Relaxed structures: Ca3IrO6

In Ca3IrO6, a fraction x of the Ca atoms was replaced by Sr. Every composition used one cell of 20 atoms with 6 of these sites, and the atoms and the lattice relaxed.

Ca3IrO6 (R-3), relaxed in PBEsol (GPAW):
{"group": "R-3", "cell": {"a": 9.332, "c": 10.8}, "sites": [["Ca", "18f", 0.0421, 0.2699, 0.2017], ["Ir", "3a", 0, 0, 0], ["Ir", "3b", 0, 0, 0.5], ["O", "18f", 0.0262, 0.1852, 0.4023], ["O", "18f", 0.0271, 0.1803, 0.8957]]}
